Relaxed structures: Ga3AlP2Sb2

In Ga3AlP2Sb2, every Ga atom was replaced by B or In. Each began in the structure of Ga3AlP2Sb2, and the atoms and the lattice relaxed within its symmetry.

Ga3AlP2Sb2 (P3m1), relaxed in LDA (VASP):
{"group": "P3m1", "cell": {"a": 4.045, "c": 13.356}, "sites": [["Al", "1a", 0, 0, 0.2496], ["Ga", "1a", 0, 0, 0.7513], ["Ga", "1c", "2/3", "1/3", 0.0224], ["Ga", "1c", "2/3", "1/3", 0.4792], ["P", "1a", 0, 0, 0.4273], ["P", "1c", "2/3", "1/3", 0.1979], ["Sb", "1a", 0, 0, 0.946], ["Sb", "1c", "2/3", "1/3", 0.6761]]}

Ga3AlP2Sb2 (P3m1), relaxed in MS-PBEl (VASP):
{"group": "P3m1", "cell": {"a": 4.106, "c": 13.583}, "sites": [["Al", "1a", 0, 0, 0.2493], ["Ga", "1a", 0, 0, 0.7514], ["Ga", "1c", "2/3", "1/3", 0.0228], ["Ga", "1c", "2/3", "1/3", 0.4796], ["P", "1a", 0, 0, 0.4259], ["P", "1c", "2/3", "1/3", 0.1979], ["Sb", "1a", 0, 0, 0.9463], ["Sb", "1c", "2/3", "1/3", 0.6765]]}

Ga3AlP2Sb2 (P3m1), relaxed in HISS (our DFT code):
{"group": "P3m1", "cell": {"a": 4.068, "c": 13.425}, "sites": [["Al", "1a", 0, 0, 0.2497], ["Ga", "1a", 0, 0, 0.7511], ["Ga", "1c", "2/3", "1/3", 0.0214], ["Ga", "1c", "2/3", "1/3", 0.4802], ["P", "1a", 0, 0, 0.4269], ["P", "1c", "2/3", "1/3", 0.1974], ["Sb", "1a", 0, 0, 0.9461], ["Sb", "1c", "2/3", "1/3", 0.6769]]}

B3AlP2Sb2 (P3m1), relaxed in PBEsol (our DFT code):
{"group": "P3m1", "cell": {"a": 3.596, "c": 12.042}, "sites": [["Al", "1a", 0, 0, 0.2504], ["B", "1a", 0, 0, 0.7521], ["B", "1c", "2/3", "1/3", 0.007], ["B", "1c", "2/3", "1/3", 0.496], ["P", "1a", 0, 0, 0.4481], ["P", "1c", "2/3", "1/3", 0.1701], ["Sb", "1a", 0, 0, 0.9396], ["Sb", "1c", "2/3", "1/3", 0.6865]]}

B3AlP2Sb2 (P3m1), relaxed in r2SCAN+SOC (our DFT code):
{"group": "P3m1", "cell": {"a": 3.617, "c": 12.083}, "sites": [["Al", "1a", 0, 0, 0.2492], ["B", "1a", 0, 0, 0.7522], ["B", "1c", "2/3", "1/3", 0.0072], ["B", "1c", "2/3", "1/3", 0.4963], ["P", "1a", 0, 0, 0.4466], ["P", "1c", "2/3", "1/3", 0.1711], ["Sb", "1a", 0, 0, 0.9402], ["Sb", "1c", "2/3", "1/3", 0.687]]}

B3AlP2Sb2 (P3m1), relaxed in HSE06 (our DFT code):
{"group": "P3m1", "cell": {"a": 3.604, "c": 12.044}, "sites": [["Al", "1a", 0, 0, 0.2494], ["B", "1a", 0, 0, 0.7521], ["B", "1c", "2/3", "1/3", 0.0065], ["B", "1c", "2/3", "1/3", 0.4966], ["P", "1a", 0, 0, 0.4474], ["P", "1c", "2/3", "1/3", 0.1705], ["Sb", "1a", 0, 0, 0.9401], ["Sb", "1c", "2/3", "1/3", 0.6872]]}

B3AlP2Sb2 (P3m1), relaxed in HISS (our DFT code):
{"group": "P3m1", "cell": {"a": 3.59, "c": 12.0}, "sites": [["Al", "1a", 0, 0, 0.2493], ["B", "1a", 0, 0, 0.7521], ["B", "1c", "2/3", "1/3", 0.0063], ["B", "1c", "2/3", "1/3", 0.4969], ["P", "1a", 0, 0, 0.4474], ["P", "1c", "2/3", "1/3", 0.1705], ["Sb", "1a", 0, 0, 0.94], ["Sb", "1c", "2/3", "1/3", 0.6873]]}

In3AlP2Sb2 (P3m1), relaxed in LDA (VASP):
{"group": "P3m1", "cell": {"a": 4.259, "c": 14.121}, "sites": [["Al", "1a", 0, 0, 0.251], ["In", "1a", 0, 0, 0.7517], ["In", "1c", "2/3", "1/3", 0.0287], ["In", "1c", "2/3", "1/3", 0.4733], ["P", "1a", 0, 0, 0.4186], ["P", "1c", "2/3", "1/3", 0.2081], ["Sb", "1a", 0, 0, 0.9474], ["Sb", "1c", "2/3", "1/3", 0.6711]]}

In3AlP2Sb2 (P3m1), relaxed in MS-PBEl (VASP):
{"group": "P3m1", "cell": {"a": 4.323, "c": 14.361}, "sites": [["Al", "1a", 0, 0, 0.2517], ["In", "1a", 0, 0, 0.7516], ["In", "1c", "2/3", "1/3", 0.0275], ["In", "1c", "2/3", "1/3", 0.4746], ["P", "1a", 0, 0, 0.4181], ["P", "1c", "2/3", "1/3", 0.2072], ["Sb", "1a", 0, 0, 0.9472], ["Sb", "1c", "2/3", "1/3", 0.6719]]}

In3AlP2Sb2 (P3m1), relaxed in r2SCAN+SOC (our DFT code):
{"group": "P3m1", "cell": {"a": 4.31, "c": 14.309}, "sites": [["Al", "1a", 0, 0, 0.252], ["In", "1a", 0, 0, 0.7515], ["In", "1c", "2/3", "1/3", 0.0284], ["In", "1c", "2/3", "1/3", 0.4735], ["P", "1a", 0, 0, 0.4181], ["P", "1c", "2/3", "1/3", 0.2077], ["Sb", "1a", 0, 0, 0.9474], ["Sb", "1c", "2/3", "1/3", 0.6712]]}

In3AlP2Sb2 (P3m1), relaxed in HSE06 (our DFT code):
{"group": "P3m1", "cell": {"a": 4.308, "c": 14.278}, "sites": [["Al", "1a", 0, 0, 0.2519], ["In", "1a", 0, 0, 0.7514], ["In", "1c", "2/3", "1/3", 0.028], ["In", "1c", "2/3", "1/3", 0.4737], ["P", "1a", 0, 0, 0.4183], ["P", "1c", "2/3", "1/3", 0.2075], ["Sb", "1a", 0, 0, 0.9475], ["Sb", "1c", "2/3", "1/3", 0.6715]]}

In3AlP2Sb2 (P3m1), relaxed in HISS (our DFT code):
{"group": "P3m1", "cell": {"a": 4.283, "c": 14.197}, "sites": [["Al", "1a", 0, 0, 0.252], ["In", "1a", 0, 0, 0.7513], ["In", "1c", "2/3", "1/3", 0.0274], ["In", "1c", "2/3", "1/3", 0.4743], ["P", "1a", 0, 0, 0.4188], ["P", "1c", "2/3", "1/3", 0.2068], ["Sb", "1a", 0, 0, 0.9473], ["Sb", "1c", "2/3", "1/3", 0.6718]]}

In3AlP2Sb2 (P3m1), held on the lattice of Ga3AlP2Sb2, relaxed in r2SCAN (our DFT code):
{"group": "P3m1", "cell": {"a": 4.089, "c": 13.499}, "sites": [["Al", "1a", 0, 0, 0.2488], ["In", "1a", 0, 0, 0.7524], ["In", "1c", "2/3", "1/3", 0.0322], ["In", "1c", "2/3", "1/3", 0.471], ["P", "1a", 0, 0, 0.4178], ["P", "1c", "2/3", "1/3", 0.2124], ["Sb", "1a", 0, 0, 0.9471], ["Sb", "1c", "2/3", "1/3", 0.6681]]}

In3AlP2Sb2 (P3m1), held on the lattice of Ga3AlP2Sb2, relaxed in PBEsol (our DFT code):
{"group": "P3m1", "cell": {"a": 4.076, "c": 13.45}, "sites": [["Al", "1a", 0, 0, 0.2471], ["In", "1a", 0, 0, 0.7528], ["In", "1c", "2/3", "1/3", 0.0344], ["In", "1c", "2/3", "1/3", 0.4688], ["P", "1a", 0, 0, 0.4173], ["P", "1c", "2/3", "1/3", 0.2147], ["Sb", "1a", 0, 0, 0.9476], ["Sb", "1c", "2/3", "1/3", 0.6669]]}

In3AlP2Sb2 (P3m1), held on the lattice of Ga3AlP2Sb2, relaxed in r2SCAN+SOC (our DFT code):
{"group": "P3m1", "cell": {"a": 4.088, "c": 13.499}, "sites": [["Al", "1a", 0, 0, 0.2488], ["In", "1a", 0, 0, 0.7524], ["In", "1c", "2/3", "1/3", 0.0322], ["In", "1c", "2/3", "1/3", 0.4709], ["P", "1a", 0, 0, 0.4179], ["P", "1c", "2/3", "1/3", 0.2125], ["Sb", "1a", 0, 0, 0.947], ["Sb", "1c", "2/3", "1/3", 0.6681]]}

In3AlP2Sb2 (P3m1), held on the lattice of Ga3AlP2Sb2, relaxed in HSE06 (our DFT code):
{"group": "P3m1", "cell": {"a": 4.093, "c": 13.501}, "sites": [["Al", "1a", 0, 0, 0.2489], ["In", "1a", 0, 0, 0.7522], ["In", "1c", "2/3", "1/3", 0.0314], ["In", "1c", "2/3", "1/3", 0.4715], ["P", "1a", 0, 0, 0.4181], ["P", "1c", "2/3", "1/3", 0.212], ["Sb", "1a", 0, 0, 0.9471], ["Sb", "1c", "2/3", "1/3", 0.6686]]}

In3AlP2Sb2 (P3m1), held on the lattice of Ga3AlP2Sb2, relaxed in HISS (our DFT code):
{"group": "P3m1", "cell": {"a": 4.068, "c": 13.426}, "sites": [["Al", "1a", 0, 0, 0.2492], ["In", "1a", 0, 0, 0.7521], ["In", "1c", "2/3", "1/3", 0.0309], ["In", "1c", "2/3", "1/3", 0.472], ["P", "1a", 0, 0, 0.4186], ["P", "1c", "2/3", "1/3", 0.2112], ["Sb", "1a", 0, 0, 0.9469], ["Sb", "1c", "2/3", "1/3", 0.669]]}
